Relaxed structures: AgAlS2

In AgAlS2, one Ag atom in 9 was replaced by Li, Ti or Fe. All runs used one cell of 36 atoms, in which the atoms and the lattice relaxed.

Li substituting for Ag in AgAlS2 (P3m1), 1 in 9, relaxed in HSE06:
{"group": "R3m", "cell": {"a": 10.561, "c": 20.467}, "sites": [["Ag", "3a", 0, 0, 0.3325], ["Ag", "3a", 0, 0, 0.9985], ["Ag", "18c", 0.0047, 0.3472, 0.6658], ["Al", "9b", 0.2177, 0.1089, 0.4897], ["Al", "9b", 0.2214, 0.4427, 0.8208], ["Al", "9b", 0.222, 0.111, 0.8187], ["Li", "3a", 0, 0, 0.6757], ["S", "3a", 0, 0, 0.2139], ["S", "3a", 0, 0, 0.5533], ["S", "3a", 0, 0, 0.8789], ["S", "9b", 0.1102, 0.2205, 0.4205], ["S", "9b", 0.1109, 0.5554, 0.417], ["S", "9b", 0.111, 0.5555, 0.7544], ["S", "18c", 0.0012, 0.3343, 0.5473]]}

Li substituting for Ag in AgAlS2 (P3m1), 1 in 9, relaxed in PBEsol:
{"group": "R3m", "cell": {"a": 10.494, "c": 20.253}, "sites": [["Ag", "3a", 0, 0, 0.3346], ["Ag", "3a", 0, 0, 0.9973], ["Ag", "18c", 0.0058, 0.3026, 0.9986], ["Al", "9b", 0.2143, 0.1071, 0.4884], ["Al", "9b", 0.2205, 0.4409, 0.8242], ["Al", "9b", 0.2214, 0.4428, 0.4834], ["Li", "3a", 0, 0, 0.6756], ["S", "3a", 0, 0, 0.2175], ["S", "3a", 0, 0, 0.5542], ["S", "3a", 0, 0, 0.8773], ["S", "9b", 0.1077, 0.5539, 0.4149], ["S", "9b", 0.1103, 0.2205, 0.09], ["S", "9b", 0.1104, 0.2208, 0.4172], ["S", "18c", 0.0002, 0.3363, 0.2154]]}

Li substituting for Ag in AgAlS2 (P3m1), 1 in 9, relaxed in r2SCAN:
{"group": "R3m", "cell": {"a": 10.559, "c": 20.489}, "sites": [["Ag", "3a", 0, 0, 0.3332], ["Ag", "3a", 0, 0, 0.9972], ["Ag", "18c", 0.0104, 0.314, 0.9983], ["Al", "9b", 0.2156, 0.1078, 0.4895], ["Al", "9b", 0.2208, 0.4416, 0.8227], ["Al", "9b", 0.2219, 0.4438, 0.484], ["Li", "3a", 0, 0, 0.6759], ["S", "3a", 0, 0, 0.2156], ["S", "3a", 0, 0, 0.5541], ["S", "3a", 0, 0, 0.8776], ["S", "9b", 0.1094, 0.5547, 0.4161], ["S", "9b", 0.1101, 0.2202, 0.4196], ["S", "9b", 0.1107, 0.2213, 0.0896], ["S", "18c", 0.0021, 0.334, 0.5478]]}

Ti substituting for Ag in AgAlS2 (P3m1), 1 in 9, spin-polarized, relaxed in HSE06:
{"group": "R3m", "cell": {"a": 10.536, "c": 20.688}, "sites": [["Ag", "3a", 0, 0, 0.0008], ["Ag", "3a", 0, 0, 0.3329], ["Ag", "18c", 0.0223, 0.3483, 0.3319], ["Al", "9b", 0.2193, 0.1096, 0.1533], ["Al", "9b", 0.2211, 0.4421, 0.1527], ["Al", "9b", 0.2222, 0.4443, 0.4905], ["S", "3a", 0, 0, 0.2147], ["S", "3a", 0, 0, 0.5466], ["S", "3a", 0, 0, 0.8839], ["S", "9b", 0.1073, 0.2147, 0.7551], ["S", "9b", 0.1108, 0.5554, 0.0872], ["S", "9b", 0.111, 0.2221, 0.0859], ["S", "18c", 0.0005, 0.332, 0.2141], ["Ti", "3a", 0, 0, 0.6662]]}

Ti substituting for Ag in AgAlS2 (P3m1), 1 in 9, spin-polarized, relaxed in PBEsol:
{"group": "R3m", "cell": {"a": 10.48, "c": 20.321}, "sites": [["Ag", "3a", 0, 0, 0.0014], ["Ag", "3a", 0, 0, 0.3344], ["Ag", "18c", 0.0355, 0.3574, 0.3316], ["Al", "9b", 0.2156, 0.1078, 0.1522], ["Al", "9b", 0.221, 0.4421, 0.4917], ["Al", "9b", 0.2214, 0.4428, 0.1534], ["S", "3a", 0, 0, 0.2165], ["S", "3a", 0, 0, 0.5515], ["S", "3a", 0, 0, 0.8845], ["S", "9b", 0.106, 0.212, 0.7523], ["S", "9b", 0.1099, 0.555, 0.7493], ["S", "9b", 0.1105, 0.2211, 0.4193], ["S", "18c", 0.0037, 0.3362, 0.8818], ["Ti", "3a", 0, 0, 0.672]]}

Ti substituting for Ag in AgAlS2 (P3m1), 1 in 9, spin-polarized, relaxed in r2SCAN:
{"group": "R3m", "cell": {"a": 10.534, "c": 20.675}, "sites": [["Ag", "3a", 0, 0, 0.001], ["Ag", "3a", 0, 0, 0.3329], ["Ag", "18c", 0.0283, 0.3516, 0.3315], ["Al", "9b", 0.2185, 0.1092, 0.1531], ["Al", "9b", 0.2209, 0.4418, 0.1527], ["Al", "9b", 0.2221, 0.4442, 0.4912], ["S", "3a", 0, 0, 0.2151], ["S", "3a", 0, 0, 0.5473], ["S", "3a", 0, 0, 0.8846], ["S", "9b", 0.107, 0.214, 0.7548], ["S", "9b", 0.1109, 0.5555, 0.7518], ["S", "9b", 0.111, 0.2221, 0.4205], ["S", "18c", 0.0003, 0.3315, 0.2144], ["Ti", "3a", 0, 0, 0.6667]]}

Fe substituting for Ag in AgAlS2 (P3m1), 1 in 9, spin-polarized, relaxed in HSE06:
{"group": "R3m", "cell": {"a": 10.551, "c": 20.427}, "sites": [["Ag", "3a", 0, 0, 0.3324], ["Ag", "3a", 0, 0, 0.9996], ["Ag", "18c", 0.0062, 0.3393, 0.9993], ["Al", "9b", 0.22, 0.11, 0.4904], ["Al", "9b", 0.221, 0.1105, 0.8201], ["Al", "9b", 0.2219, 0.1109, 0.1526], ["Fe", "3a", 0, 0, 0.6721], ["S", "3a", 0, 0, 0.2134], ["S", "3a", 0, 0, 0.555], ["S", "3a", 0, 0, 0.8807], ["S", "9b", 0.1086, 0.2173, 0.75], ["S", "9b", 0.1098, 0.2197, 0.4217], ["S", "9b", 0.1099, 0.5549, 0.7528], ["S", "18c", 0.0005, 0.3354, 0.5472]]}

Fe substituting for Ag in AgAlS2 (P3m1), 1 in 9, spin-polarized, relaxed in PBEsol:
{"group": "R3m", "cell": {"a": 10.486, "c": 20.09}, "sites": [["Ag", "3a", 0, 0, 0.0015], ["Ag", "3a", 0, 0, 0.3315], ["Ag", "18c", 0.0055, 0.3069, 0.3327], ["Al", "9b", 0.2177, 0.1089, 0.8197], ["Al", "9b", 0.222, 0.111, 0.4941], ["Al", "9b", 0.2222, 0.4444, 0.8163], ["Fe", "3a", 0, 0, 0.6748], ["S", "3a", 0, 0, 0.2117], ["S", "3a", 0, 0, 0.5604], ["S", "3a", 0, 0, 0.8831], ["S", "9b", 0.1072, 0.5536, 0.7491], ["S", "9b", 0.1073, 0.2145, 0.7454], ["S", "9b", 0.1087, 0.2173, 0.4238], ["S", "18c", 0.0013, 0.3387, 0.5484]]}

Fe substituting for Ag in AgAlS2 (P3m1), 1 in 9, spin-polarized, relaxed in r2SCAN:
{"group": "R3m", "cell": {"a": 10.549, "c": 20.386}, "sites": [["Ag", "3a", 0, 0, 0.3316], ["Ag", "3a", 0, 0, 0.9999], ["Ag", "18c", 0.0017, 0.3144, 0.3323], ["Al", "9b", 0.2191, 0.1096, 0.8198], ["Al", "9b", 0.221, 0.1105, 0.4924], ["Al", "9b", 0.2222, 0.1111, 0.1513], ["Fe", "3a", 0, 0, 0.673], ["S", "3a", 0, 0, 0.2124], ["S", "3a", 0, 0, 0.5577], ["S", "3a", 0, 0, 0.8815], ["S", "9b", 0.1081, 0.2162, 0.7483], ["S", "9b", 0.109, 0.5545, 0.7517], ["S", "9b", 0.1093, 0.2185, 0.4231], ["S", "18c", 0.0009, 0.3369, 0.5476]]}
